Computed properties of CsNaGe2Br6 (Pm)

This crystal was derived from CsRbGe2I6 (Pm; itself made from RbGeCl3 by substitution) by replacing I by Br, then replacing Rb by Na.

How was it computed?
Structure relaxed by r2SCAN in the program VASP. Also run on that structure: the hybrid PBE0@PBE (GPAW). Relaxed separately: PBEsol (GPAW).

Computing times, on virtual CPUs of a shared Intel Xeon server
Method | k-points | One run
r2SCAN (VASP) | 4×3×3 | not given
r2SCAN (GPAW) | 4×3×3 | 3.7 min on 4 CPUs
PBEsol (GPAW) | 4×3×3 | 94 s on 2 CPUs
r2SCAN+D3(BJ) (VASP) | 4×3×3 | not given
PBE0@PBE (GPAW) | 2×2×2 | 88 s on 2 CPUs
One run is the wall time to compute the 10-atom cell from scratch, at fixed geometry with those k-points, plus any analysis of its bands, orbitals and charges, which differs between methods.

The formation energy's elemental references include the Br2 molecule.

Where are the atoms?
The crystal is monoclinic (Pm). Its primitive cell in JSON:
{"lattice_angstrom": [[-6.2186, 0.0, 0.173], [0.0, 7.5558, 0.0], [2.4982, 0.0, -7.6278]], "species": ["Ge", "Ge", "Na", "Br", "Br", "Br", "Br", "Br", "Br", "Cs"], "fractional": [[0.9618, 0.0, 0.8958], [0.0504, 0.5, 0.1193], [0.4065, 0.5, 0.6832], [0.3227, 0.0, 0.8322], [0.633, 0.5, 0.0923], [0.179, 0.2621, 0.3489], [0.8026, 0.7444, 0.6942], [0.179, 0.7379, 0.3489], [0.8026, 0.2556, 0.6942], [0.6625, 0.0, 0.2909]]}

What does the calculation predict?
Property | r2SCAN | PBE0@PBE | PBEsol
Band gap (eV) | 3.35 | 4.60 | 2.63
Formation energy (eV/atom) | −1.231 | n/a | −1.136
Volume per atom (Å³) | 35.51 | n/a | 33.35
Harmonic-mean electron mass (m_e) | 0.581 | n/a | 0.465

In r2SCAN the gap is indirect; the valence edge is mainly Br p.

What is known of its stability?
At 0 K, the machine-learned potential PET-OMAD-S finds a vibration that is very soft or unstable.